Orthorhombic InGaAlBSb4 from first principles

InGaAlBSb4 was derived from Ga2AlBAs4 (P-42m; itself made from GaAs by substitution) by replacing As by Sb, then replacing 50% of the Ga by In in an ordered pattern.

How was it computed?
Our DFT code relaxed the cell in r2SCAN, with our DFT code's soft PAW datasets, plane waves to 500 eV, Gaussian smearing of 0.1 eV. That geometry also served for the hybrid HSE06 (VASP). A copy was also relaxed with PBEsol (our DFT code).

Computing times, on virtual CPUs of a shared Intel Xeon server
Method | k-points | One run
r2SCAN (our DFT code) | 7×7×7 | 3.5 min on 2 CPUs
PBEsol (our DFT code) | 7×7×7 | 4.8 min on 1 CPU
SCAN+rVV10 (VASP) | 7×7×7 | not given
SCAN (VASP) | 7×7×7 | not given
HSE06 (VASP) | 6×6×6 | not given
B1WC (VASP) | 3×3×3 | not given
One run is the wall time to compute the 8-atom cell from scratch, at fixed geometry with those k-points, plus any analysis of its bands, orbitals and charges, which differs between methods. HSE06 (VASP) takes its exact exchange from every second k-point along each axis. Semilocal runs correct the energies, forces and stresses of B1WC (VASP) for a coarse k-mesh, and a single run's time leaves them out.

Spin-orbit coupling is left out of the properties listed below, though the crystal holds Sb. The hardness isn't simulated, but is estimated as 0.151 times the shear modulus, by Teter's empirical rule. In tests on known covalent crystals, that was typically within 20% of the measured hardness, and at times 50% off. It leaves out the hardening of real samples by alloying, dopants and other defects.

Where are the atoms?
The crystal is orthorhombic (P222). Its primitive cell in POSCAR format:
InGaAlBSb4
1.0
5.9864 0 0
0 6.0853 0
0 0 6.0385
B Al In Ga Sb
1 1 1 1 4
Direct
0 0 0
0.5 0.5 0
0 0.5 0.5
0.5 0 0.5
0.7636 0.7781 0.2223
0.7636 0.2219 0.7777
0.2364 0.7781 0.7777
0.2364 0.2219 0.2223

What does the calculation predict?
Band gap (eV): r2SCAN gives 0.00, HSE06 gives 0.29, PBEsol gives 0.00
Formation energy (eV/atom): r2SCAN gives 0.028, PBEsol gives 0.135
Volume per atom (Å³): r2SCAN gives 27.50, PBEsol gives 27.07
Bulk modulus (GPa): PBEsol gives 57
Vickers hardness estimate (GPa): PBEsol gives 4.6

It has no band gap in r2SCAN.

What is known of its stability?
At 0 K, r2SCAN finds no imaginary vibration at the zone centre. In r2SCAN it is unstable against its elements.